Tetragonal Ba2SmV2O7 from first principles

The starting structure is that of Sr2NdMn2O7 (I4/mmm), with Nd replaced by Sm, Mn replaced by V, and Sr replaced by Ba.

VASP relaxed the atoms and the lattice in PBE+U, with PBE PAW potentials (O, V_pv, Ba_sv_GW, Sm_3), a 520 eV cutoff, Gaussian smearing of 0.05 eV, U = 3.25 eV on V d and 6×6×6 k-points along the computed cell's own vectors. r2SCAN was run once at that geometry, with no U, from the same starting spins. The spins are collinear and spin–orbit coupling is left out, so no moment has an orbital part. An atom's moment is the part within a sphere round it, so the atoms' moments needn't add up to the cell's. In a test, such moments on V to Ni lay typically 0.2 to 0.4 μB from measured ordered moments. In a test, a search of spin orders like the one below ended with antiparallel spins for three in four known antiferromagnets, and with parallel ones for seven in eight ferromagnets.

Computing times, on virtual CPUs of a shared server
Method | k-points | Work | Runs | Total CPU time
PBE+U (VASP) | 6×6×6 | 1 cell of 12 atoms, relaxed | 7 | 6.8 h
r2SCAN (VASP) | 6×6×6 | 1 cell of 12 atoms, fixed geometry | 1 | 21 min
A total includes any relaxation, mostly from another method's geometry, and further runs for band edges, spin states, other properties or references, whose cells and meshes can differ.

A machine-learned potential finds that the relaxed structure, once disturbed, distorts and gains about 24 meV per atom or more. The 4f electrons of Sm are frozen in the core, as in Sm³⁺, so no computed moment includes theirs. By Hund's rules the free ion has 0.71 μB, from spin and orbit together, and a crystal's field can lower that. In a metal, r2SCAN tends to overstate moments. The PBE+U formation energy is against the pure elements, each relaxed by the same method but with no U on V. It includes the fitted corrections of Wang et al. (2021) that the Materials Project uses: −0.687 eV for each O and −1.700 eV for each V. In a test on known compounds, such values lay typically 0.05 eV per atom from measured enthalpies, and over 0.18 in one case of ten. It doesn't show whether the crystal is stable against other compounds.

The crystal is tetragonal, I4/mmm (No. 139), with a = 4.012 Å, c = 20.718 Å. These and the sites are of the conventional cell, and the computed one has 12 atoms.

Element | Site | Position | Spin moment in PBE+U, without the 4f electrons of Sm (μB) | Spin moment in r2SCAN, without the 4f electrons of Sm (μB)
O | 4e | 0, 0, 0.1861 | −0.03 | −0.02
O | 8g | 0, 1/2, 0.0840 | 0.00 | 0.01
O | 2a | 0, 0, 0 | −0.09 | −0.08
V | 4e | 0, 0, 0.0913 | 1.47 | 1.42
Ba | 4e | 0, 0, 0.3197 | 0.00 | 0.00
Sm | 2b | 0, 0, 1/2 | 0.02 | 0.02

Property | Method and value
Net spin moment of the 12-atom cell, without the 4f electrons of Sm | PBE+U gives 3.00 μB, r2SCAN gives 3.00 μB
Formation energy | PBE+U gives −3.004 eV/atom
Volume | PBE+U gives 13.89 Å³ per atom

In PBE+U the state given has parallel spins, and no gap or one of under 0.1 eV. Its spins started with sizes of 3 μB on V. The crystal was first relaxed from a start with parallel spins, and two other patterns of signs were then tried at that geometry. The first state is the one given. The nearest other had antiparallel spins that cancel, and lay within 1 meV per atom of V of it, above or below. So small a difference leaves the true order open. The relaxation kept the symmetry of the atoms and their starting spins. Any distortions of under 0.02 Å were then averaged out.